Relaxed structures: Mn2SbBi

The amount of Pb in Mn2SbBi was varied, by putting it in place of one Bi atom in cells of 32 and 16 atoms. In each cell the atoms and the lattice relaxed.

Pb substituting for Bi in Mn2SbBi (P-6m2), 12.5% Pb, spin-polarized, relaxed in PBE (Quantum ESPRESSO):
{"group": "P-6m2", "cell": {"a": 8.381, "c": 11.433}, "sites": [["Bi", "1b", 0, 0, 0.5], ["Bi", "3j", 0.5002, 0.0005, 0], ["Bi", "3k", 0.5001, 0.0003, 0.5], ["Mn", "2i", "2/3", "1/3", 0.1294], ["Mn", "2i", "2/3", "1/3", 0.3704], ["Mn", "6n", 0.1665, 0.333, 0.3706], ["Mn", "6n", 0.1667, 0.3335, 0.1288], ["Pb", "1a", 0, 0, 0], ["Sb", "2h", "1/3", "2/3", 0.2502], ["Sb", "6n", 0.3326, 0.1663, 0.249]]}

Pb substituting for Bi in Mn2SbBi (P-6m2), 25% Pb, spin-polarized, relaxed in PBE (Quantum ESPRESSO):
{"group": "Fmm2", "cell": {"a": 8.388, "b": 11.411, "c": 14.494}, "sites": [["Bi", "4a", 0, 0, 0.6667], ["Bi", "8d", 0.25, 0, 0.4171], ["Mn", "8c", 0, 0.1291, 0.9999], ["Mn", "8c", 0, 0.1291, 0.5001], ["Mn", "16e", 0.2498, 0.1286, 0.75], ["Pb", "4a", 0, 0, 0.1668], ["Sb", "8b", 0.25, 0.25, 0.0836], ["Sb", "8c", 0, 0.2489, 0.3326]]}
